Relaxed structures from a DFT study of Cl on N's site in GaN (P63mc)

They can include metastable forms, forms that only their symmetry keeps from distorting, and reference structures, such as a clean host or a free molecule. Many lattices were held, and may come from another functional.

A supercell with the defect (1 Cl, 36 Ga and 35 N atoms, charge +2), relaxed in r2SCAN:
72
Lattice="9.567 0 0 4.7835 8.2853 0 0 0 10.3854" pbc="T T T"
Ga 4.786 4.606 0
N 3.203 1.847 1.941
N 6.36 1.847 1.941
Cl 9.565 1.838 1.898
N 7.955 4.609 1.941
N 11.175 4.609 1.941
N 6.376 7.343 1.941
N 12.753 7.344 1.941
N 4.781 4.6 1.954
N 9.565 7.362 1.953
Ga 4.781 0.921 2.588
Ga 3.198 3.686 2.607
Ga 6.364 3.686 2.607
Ga 4.781 6.429 2.607
Ga 7.968 6.44 2.587
Ga 11.161 6.44 2.587
Ga 1.892 0.745 2.732
Ga 7.67 0.745 2.732
Ga 9.564 4.025 2.732
N 4.787 0.922 4.538
N 3.194 3.685 4.549
N 6.379 3.685 4.549
N 4.787 6.444 4.55
N 7.976 6.447 4.538
N 11.164 6.447 4.538
N 1.615 0.913 4.595
N 7.959 0.913 4.595
N 9.57 3.704 4.595
Ga 9.57 1.843 5.193
Ga 3.222 1.864 5.217
Ga 6.351 1.864 5.217
Ga 4.786 4.605 5.2
Ga 7.943 4.621 5.217
Ga 11.197 4.621 5.217
Ga 6.378 7.331 5.217
Ga 12.762 7.331 5.217
Ga 9.57 7.367 5.194
N 3.205 1.849 7.148
N 6.358 1.849 7.148
N 7.952 4.612 7.148
N 11.177 4.612 7.148
N 6.376 7.342 7.148
N 12.753 7.342 7.148
N 9.565 7.363 7.144
N 9.565 1.839 7.16
N 4.781 4.601 7.15
Ga 1.635 0.894 7.718
Ga 7.927 0.894 7.718
Ga 9.565 3.73 7.717
Ga 4.781 0.912 7.794
Ga 3.195 3.686 7.796
Ga 6.367 3.685 7.796
Ga 4.781 6.433 7.796
Ga 7.976 6.446 7.793
Ga 11.153 6.446 7.793
N 1.627 0.906 9.689
N 4.787 0.921 9.746
N 7.946 0.906 9.689
N 9.57 3.72 9.689
N 7.978 6.448 9.746
N 11.162 6.448 9.746
N 3.192 3.685 9.751
N 6.381 3.685 9.751
N 4.786 6.447 9.751
Ga 9.57 1.845 9.882
Ga 3.198 1.847 10.359
Ga 6.375 1.847 10.359
Ga 7.97 4.609 10.359
Ga 11.17 4.609 10.359
Ga 6.381 7.361 10.359
Ga 9.57 7.367 10.376
Ga 12.759 7.361 10.359

A supercell with the defect (1 Cl, 96 Ga and 95 N atoms, charge +2), relaxed in r2SCAN:
192
Lattice="12.756 0 0 6.378 11.047 0 0 0 15.5782" pbc="T T T"
N 3.225 1.845 1.948
N 9.53 1.846 1.948
Cl 12.757 1.842 1.908
N 6.377 1.855 1.939
N 11.138 4.633 1.947
N 14.372 4.632 1.948
N 9.554 7.357 1.939
N 15.957 7.357 1.94
N 7.986 10.091 1.947
N 17.525 10.092 1.948
N 4.78 4.601 1.953
N 7.974 4.601 1.953
N 6.377 7.367 1.953
N 12.755 7.363 1.953
N 11.16 10.126 1.953
N 14.351 10.126 1.953
Ga 4.835 0.918 2.597
Ga 7.92 0.919 2.597
Ga 3.201 3.689 2.614
Ga 6.377 3.691 2.596
Ga 9.553 3.689 2.614
Ga 4.79 6.439 2.596
Ga 7.964 6.439 2.596
Ga 11.137 6.49 2.597
Ga 14.374 6.489 2.597
Ga 6.378 9.19 2.614
Ga 9.594 9.161 2.597
Ga 12.756 9.206 2.596
Ga 15.917 9.162 2.597
Ga 1.919 0.731 2.731
Ga 10.836 0.732 2.731
Ga 12.754 4.058 2.73
N 4.785 0.922 4.55
N 7.973 0.922 4.55
N 6.379 3.682 4.548
N 4.784 6.445 4.549
N 7.974 6.445 4.549
N 11.162 6.445 4.55
N 14.352 6.445 4.55
N 9.568 9.206 4.55
N 12.757 9.206 4.547
N 15.947 9.206 4.549
N 1.615 0.909 4.589
N 11.143 0.91 4.589
N 3.188 3.682 4.561
N 9.57 3.682 4.561
N 12.757 3.706 4.589
N 6.379 9.208 4.561
Ga 6.379 1.846 5.202
Ga 12.757 1.842 5.194
Ga 3.218 1.856 5.236
Ga 9.541 1.856 5.236
Ga 4.792 4.608 5.199
Ga 7.965 4.608 5.199
Ga 11.136 4.62 5.236
Ga 14.378 4.62 5.236
Ga 6.379 7.356 5.199
Ga 9.564 7.363 5.203
Ga 12.757 7.37 5.199
Ga 15.95 7.363 5.202
Ga 7.975 10.095 5.236
Ga 11.166 10.125 5.199
Ga 14.348 10.125 5.199
Ga 17.54 10.096 5.236
N 6.378 1.841 7.149
N 12.756 1.841 7.138
N 4.785 4.603 7.148
N 7.97 4.603 7.148
N 6.378 7.362 7.148
N 9.566 7.364 7.149
N 12.756 7.364 7.147
N 15.946 7.364 7.149
N 11.161 10.126 7.147
N 14.35 10.126 7.147
N 3.191 1.842 7.169
N 9.564 1.842 7.169
N 11.159 4.604 7.169
N 14.352 4.604 7.169
N 7.972 10.123 7.169
N 17.539 10.123 7.169
Ga 1.594 0.92 7.8
Ga 4.79 0.915 7.797
Ga 7.965 0.915 7.797
Ga 11.162 0.92 7.8
Ga 3.198 3.687 7.801
Ga 6.378 3.683 7.794
Ga 9.557 3.687 7.802
Ga 12.756 3.681 7.8
Ga 4.784 6.443 7.794
Ga 7.971 6.443 7.794
Ga 11.162 6.452 7.797
Ga 14.35 6.452 7.797
Ga 6.378 9.194 7.802
Ga 9.575 9.201 7.797
Ga 12.756 9.205 7.791
Ga 15.937 9.201 7.797
N 4.789 0.918 9.745
N 7.969 0.918 9.745
N 3.195 3.686 9.747
N 6.379 3.683 9.746
N 9.562 3.686 9.747
N 4.784 6.445 9.746
N 7.973 6.445 9.746
N 11.163 6.45 9.745
N 14.351 6.45 9.745
N 6.379 9.2 9.747
N 9.573 9.204 9.745
N 12.757 9.207 9.743
N 15.941 9.204 9.745
N 1.593 0.922 9.756
N 11.164 0.922 9.756
N 12.757 3.681 9.756
Ga 3.201 1.846 10.37
Ga 6.379 1.844 10.384
Ga 9.556 1.846 10.369
Ga 12.757 1.842 10.39
Ga 4.788 4.606 10.386
Ga 7.969 4.606 10.386
Ga 11.153 4.612 10.37
Ga 14.36 4.611 10.37
Ga 6.379 7.36 10.386
Ga 9.566 7.365 10.384
Ga 12.757 7.369 10.384
Ga 15.947 7.364 10.384
Ga 7.975 10.115 10.369
Ga 11.165 10.126 10.384
Ga 14.348 10.126 10.384
Ga 17.538 10.115 10.369
N 3.206 1.848 12.325
N 6.377 1.844 12.34
N 9.548 1.848 12.325
N 4.784 4.603 12.342
N 7.969 4.604 12.342
N 11.145 4.615 12.325
N 14.365 4.615 12.325
N 6.377 7.362 12.343
N 9.563 7.363 12.34
N 12.755 7.366 12.34
N 15.947 7.363 12.34
N 7.974 10.106 12.325
N 11.162 10.125 12.34
N 14.349 10.125 12.34
N 17.536 10.106 12.325
N 12.755 1.841 12.382
Ga 1.643 0.891 12.905
Ga 11.112 0.892 12.905
Ga 12.755 3.739 12.905
Ga 4.792 0.918 12.971
Ga 7.962 0.918 12.971
Ga 3.194 3.685 12.97
Ga 6.377 3.684 12.976
Ga 9.56 3.686 12.97
Ga 4.784 6.443 12.976
Ga 7.97 6.443 12.976
Ga 11.158 6.454 12.971
Ga 14.352 6.454 12.971
Ga 6.377 9.198 12.97
Ga 9.574 9.198 12.971
Ga 12.755 9.206 12.976
Ga 15.937 9.198 12.971
N 1.629 0.901 14.888
N 4.786 0.919 14.932
N 7.972 0.919 14.932
N 11.129 0.902 14.888
N 3.186 3.681 14.937
N 6.378 3.685 14.935
N 9.57 3.681 14.937
N 12.756 3.722 14.888
N 4.785 6.444 14.935
N 7.972 6.444 14.935
N 11.163 6.448 14.932
N 14.35 6.447 14.932
N 6.379 9.209 14.937
N 9.571 9.206 14.932
N 12.757 9.207 14.936
N 15.943 9.206 14.932
Ga 12.757 1.842 15.066
Ga 3.203 1.844 15.555
Ga 6.379 1.846 15.558
Ga 9.554 1.845 15.556
Ga 4.787 4.605 15.572
Ga 7.969 4.606 15.572
Ga 11.152 4.615 15.555
Ga 14.36 4.614 15.556
Ga 6.378 7.361 15.572
Ga 9.564 7.363 15.558
Ga 12.757 7.369 15.568
Ga 15.949 7.364 15.558
Ga 7.978 10.113 15.555
Ga 11.165 10.126 15.568
Ga 14.349 10.126 15.568
Ga 17.536 10.114 15.555

A supercell with the defect (1 Cl, 36 Ga and 35 N atoms, charge +2), relaxed in HSE06 with r2SCAN's correction to the forces for the k-mesh:
72
Lattice="9.5511 0 0 4.7755 8.2715 0 0 0 10.3603" pbc="T T T"
N 3.196 1.843 1.939
N 6.35 1.843 1.939
Cl 9.548 1.836 1.895
N 7.943 4.602 1.939
N 11.154 4.602 1.939
N 6.366 7.334 1.939
N 9.548 7.35 1.949
N 12.731 7.334 1.939
N 4.773 4.593 1.951
Ga 4.773 0.92 2.579
Ga 3.193 3.681 2.6
Ga 6.354 3.68 2.6
Ga 4.773 6.419 2.6
Ga 7.954 6.43 2.579
Ga 11.143 6.43 2.579
Ga 1.89 0.743 2.727
Ga 7.656 0.743 2.727
Ga 9.549 4.022 2.727
N 4.779 0.92 4.527
N 3.188 3.679 4.539
N 6.369 3.679 4.539
N 4.779 6.434 4.539
N 7.963 6.436 4.527
N 11.145 6.436 4.527
N 1.612 0.912 4.583
N 7.945 0.911 4.584
N 9.554 3.698 4.583
Ga 9.554 1.84 5.18
Ga 3.216 1.861 5.204
Ga 6.34 1.861 5.204
Ga 4.778 4.597 5.186
Ga 7.929 4.613 5.203
Ga 11.178 4.613 5.204
Ga 6.367 7.318 5.204
Ga 12.74 7.318 5.204
Ga 9.554 7.355 5.18
N 3.2 1.846 7.131
N 6.347 1.845 7.131
N 9.549 1.836 7.145
N 4.773 4.593 7.134
N 7.939 4.604 7.131
N 11.158 4.604 7.131
N 6.366 7.33 7.131
N 9.549 7.35 7.127
N 12.732 7.33 7.131
Ga 1.634 0.892 7.697
Ga 7.913 0.892 7.697
Ga 9.549 3.726 7.697
Ga 4.773 0.91 7.774
Ga 3.19 3.679 7.776
Ga 6.357 3.679 7.776
Ga 4.773 6.422 7.776
Ga 7.963 6.435 7.774
Ga 11.135 6.435 7.774
N 1.623 0.906 9.666
N 4.778 0.919 9.724
N 7.934 0.905 9.666
N 3.186 3.678 9.728
N 6.371 3.678 9.729
N 9.554 3.712 9.666
N 4.778 6.437 9.729
N 7.964 6.437 9.724
N 11.144 6.437 9.724
Ga 9.553 1.841 9.85
Ga 3.192 1.844 10.333
Ga 6.365 1.843 10.333
Ga 7.957 4.601 10.333
Ga 11.151 4.601 10.333
Ga 6.37 7.349 10.333
Ga 12.737 7.349 10.333
Ga 9.553 7.355 10.35
Ga 4.778 4.598 10.359

A supercell with the defect (1 Cl, 36 Ga and 35 N atoms, charge +2), relaxed in PBEsol with r2SCAN's correction to the forces for the k-mesh:
72
Lattice="9.5416 0 0 4.7708 8.2633 0 0 0 10.3637" pbc="T T T"
Ga 4.774 4.593 0
N 3.194 1.843 1.936
N 6.343 1.843 1.936
Cl 9.539 1.834 1.893
N 4.768 4.588 1.95
N 7.932 4.597 1.936
N 11.146 4.597 1.936
N 6.357 7.324 1.935
N 9.539 7.342 1.948
N 12.72 7.324 1.936
Ga 4.768 0.918 2.582
Ga 3.189 3.676 2.602
Ga 6.347 3.677 2.602
Ga 4.768 6.411 2.602
Ga 7.946 6.424 2.582
Ga 11.132 6.423 2.582
Ga 1.888 0.742 2.728
Ga 7.648 0.742 2.728
Ga 9.539 4.018 2.728
N 4.774 0.92 4.528
N 3.185 3.676 4.539
N 6.363 3.676 4.539
N 4.774 6.427 4.539
N 7.956 6.43 4.528
N 11.134 6.43 4.528
N 1.611 0.911 4.586
N 7.938 0.911 4.586
N 9.545 3.695 4.586
Ga 9.545 1.839 5.18
Ga 3.214 1.859 5.206
Ga 6.334 1.86 5.207
Ga 4.774 4.593 5.19
Ga 7.921 4.609 5.206
Ga 11.168 4.609 5.206
Ga 6.361 7.311 5.207
Ga 9.545 7.348 5.183
Ga 12.728 7.311 5.207
N 3.196 1.844 7.133
N 6.34 1.844 7.133
N 9.539 1.834 7.143
N 4.768 4.588 7.135
N 7.93 4.599 7.133
N 11.147 4.599 7.133
N 6.359 7.321 7.133
N 9.539 7.342 7.128
N 12.719 7.321 7.133
Ga 1.63 0.891 7.701
Ga 7.906 0.891 7.701
Ga 9.539 3.72 7.701
Ga 4.768 0.909 7.778
Ga 3.186 3.675 7.78
Ga 6.35 3.675 7.78
Ga 4.768 6.415 7.78
Ga 7.955 6.428 7.778
Ga 11.123 6.428 7.778
N 1.625 0.903 9.669
N 4.774 0.919 9.726
N 7.924 0.903 9.669
N 3.184 3.675 9.73
N 6.365 3.675 9.731
N 9.545 3.711 9.669
N 4.774 6.43 9.73
N 7.957 6.431 9.725
N 11.133 6.431 9.725
Ga 9.545 1.84 9.862
Ga 3.189 1.842 10.338
Ga 6.359 1.842 10.338
Ga 7.949 4.597 10.338
Ga 11.14 4.597 10.338
Ga 6.364 7.342 10.338
Ga 12.725 7.342 10.338
Ga 9.545 7.348 10.354
